Relaxed structures: SrNbO2S

In SrNbO2S, every S atom was replaced by Se or Te. Each began in the structure of SrNbO2S, and the atoms and the lattice relaxed within its symmetry.

SrNbO2Se (P4/mmm), held on the lattice of SrNbO2S, relaxed in LDA (VASP):
{"group": "P4/mmm", "cell": {"a": 4.01, "c": 4.86}, "sites": [["Nb", "1a", 0, 0, 0], ["O", "2f", 0, 0.5, 0], ["Se", "1b", 0, 0, 0.5], ["Sr", "1d", 0.5, 0.5, 0.5]]}
